Relaxed structures: Y8ZnTe4Se3

One point defect at a time was put into Y8ZnTe4Se3: Zn-on-Y antisite (next to 2 Se, 3 Te and 1 Zn); Te vacancy (site 1 of 2). The perfect cell has 32 atoms. Its lattice was held, and the atoms relaxed.

A neutral Zn-on-Y antisite (next to 2 Se, 3 Te and 1 Zn) in Y8ZnTe4Se3 (R-3m), 32-atom cell, relaxed in r2SCAN:
32
Lattice="-4.2029 -7.2796 0 8.4058 0 0 -4.2029 -2.4265 14.0721" pbc="T T T"
Se -2.065 -3.661 0.019
Se 2.138 -3.67 0.007
Se 4.247 -0.017 0.007
Y 2.047 -1.182 1.521
Y 4.234 -4.975 1.551
Y 0.038 -4.875 1.577
Y 6.426 -1.179 1.551
Te -2.068 -6.106 3.526
Te 2.135 -6.086 3.547
Te 0.051 -2.436 3.526
Te 4.2 -2.425 3.489
Y -2.047 -3.671 5.411
Y -4.168 -7.3 5.508
Y 0.046 -7.238 5.521
Y 2.089 -3.701 5.521
Zn -0.138 -4.774 6.88
Se -4.171 -4.855 7.04
Se -2.083 -1.24 7.04
Se 2.14 -1.236 7.067
Y -2.054 -6.042 8.608
Zn 1.173 -5.531 8.581
Y 0.003 -2.48 8.608
Y 4.252 -2.455 8.624
Te 0.092 -7.282 10.546
Te 2.15 -3.718 10.546
Te -4.177 -7.295 10.577
Te -2.056 -3.666 10.569
Y -6.324 -8.552 12.515
Y -2.016 -8.542 12.494
Y 0.038 -4.875 12.532
Y -4.162 -4.806 12.515
Zn -4.175 -2.443 14.054

A neutral Zn-on-Y antisite (next to 2 Se, 3 Te and 1 Zn) in Y8ZnTe4Se3 (R-3m), 32-atom cell, relaxed in PBEsol:
32
Lattice="-4.139 -7.169 0 8.278 0 0 -4.139 -2.3897 13.8741" pbc="T T T"
Se -2.035 -3.604 0.024
Se 2.104 -3.622 0.007
Se 4.188 -0.011 0.007
Y 2.035 -1.175 1.512
Y 4.169 -4.858 1.556
Y 0.034 -4.799 1.551
Y 6.292 -1.181 1.556
Te 4.111 -2.373 3.437
Te -2.035 -6.008 3.486
Te 2.101 -5.992 3.502
Te 0.047 -2.403 3.486
Y -2.083 -3.577 5.321
Y -4.103 -7.19 5.444
Y 0.05 -7.159 5.445
Y 2.086 -3.633 5.445
Zn -0.17 -4.681 6.764
Se -6.178 -8.364 6.988
Se -4.123 -4.806 6.988
Se 2.11 -1.218 6.974
Zn 1.283 -5.52 8.327
Y -2.02 -5.976 8.513
Y 0.027 -2.431 8.513
Y 4.182 -2.415 8.508
Te -4.157 -7.158 10.389
Te 0.119 -7.155 10.394
Te 2.117 -3.694 10.394
Te -2.02 -3.613 10.427
Y -6.197 -8.406 12.33
Y -2.023 -8.39 12.272
Y -4.096 -4.769 12.33
Y 0.037 -4.8 12.37
Zn -4.128 -2.396 13.849

A neutral Te vacancy (site 1 of 2) in Y8ZnTe4Se3 (R-3m), 32-atom cell, relaxed in r2SCAN:
{"group": "R-3m", "cell": {"a": 8.406, "c": 42.216}, "sites": [["Se", "18h", 0.0022, 0.5011, 0.7501], ["Te", "3a", 0, 0, 0], ["Te", "9d", 0, 0.5, 0.5], ["Te", "9e", 0, 0.5, 0], ["Y", "6c", 0, 0, 0.1206], ["Y", "6c", 0, 0, 0.3807], ["Y", "18h", 0.005, 0.5025, 0.8797], ["Y", "18h", 0.0133, 0.5067, 0.3802], ["Zn", "6c", 0, 0, 0.2485]]}

A neutral Te vacancy (site 1 of 2) in Y8ZnTe4Se3 (R-3m), 32-atom cell, relaxed in PBEsol:
{"group": "R-3m", "cell": {"a": 8.278, "c": 41.622}, "sites": [["Se", "18h", 0.0011, 0.5005, 0.2501], ["Te", "3b", 0, 0, 0.5], ["Te", "9d", 0, 0.5, 0.5], ["Te", "9e", 0, 0.5, 0], ["Y", "6c", 0, 0, 0.1193], ["Y", "6c", 0, 0, 0.3796], ["Y", "18h", 0.0005, 0.5003, 0.621], ["Y", "18h", 0.0079, 0.5039, 0.8798], ["Zn", "6c", 0, 0, 0.252]]}
